SrPdZnAs2 (I-4m2)

The starting structure is a calculated one from the Alexandria database (agm005022114).

r2SCAN: meta-GGA DFT (VASP), gave the structure
HSE06: hybrid DFT (VASP), at the r2SCAN geometry
PBEsol: plane-wave DFT (GPAW), relaxed for itself
PET-MAD-S 1.6: machine-learned potential, relaxed for itself

Computing times, on virtual CPUs of a shared Intel Xeon server
Method | k-points | One run
r2SCAN (VASP) | 9×9×9 | not given
r2SCAN (GPAW) | 9×9×9 | 11 min on 6 CPUs
PBEsol (GPAW) | 9×9×9 | 6.2 min on 2 CPUs
MS2 (VASP) | 9×9×9 | not given
MS-B86bl (VASP) | 9×9×9 | not given
HSE06 (VASP) | 8×8×8 | not given
PET-MAD-S 1.6 | n/a | under 1 s on 1 CPU
One run is the wall time to compute the 5-atom cell from scratch, at fixed geometry with those k-points, plus any analysis of its bands, orbitals and charges, which differs between methods. HSE06 (VASP) takes its exact exchange from every second k-point along each axis.

A machine-learned potential finds that this structure, once disturbed, distorts and gains at least 21 meV per atom. HSE06 tends to make a metal's bands too wide and its moments too large, so a GGA is often nearer to measurement. The density of states is a broadened average over interpolated bands, and can be 20% or more from the value at the Fermi level itself.

Formation energy (eV/atom): r2SCAN gives −0.730, PBEsol gives −0.651, PET-MAD-S 1.6 gives −0.741
Volume per atom (Å³): r2SCAN gives 20.62, PBEsol gives 19.97, PET-MAD-S 1.6 gives 20.53
Bulk modulus (GPa): PET-MAD-S 1.6 gives 68
Density of states at E_F (states/eV per atom): r2SCAN gives 0.45, HSE06 gives 0.36, PBEsol gives 0.44

It has no band gap in r2SCAN, and the states at the Fermi level are mainly Pd d and As p. It has none in HSE06 either.

At 0 K, PET-MAD-S 1.6 finds no imaginary vibration in a supercell of 40 atoms.

{"space_group": "I-4m2 (No. 119)", "abc_angstrom": [4.16, 4.16, 11.916], "angles": [90, 90, 90], "sites": [["Zn", "2d", 0.5, 0, 0.25], ["As", "4e", 0, 0, 0.3759], ["Sr", "2a", 0, 0, 0], ["Pd", "2c", 0, 0.5, 0.25]]}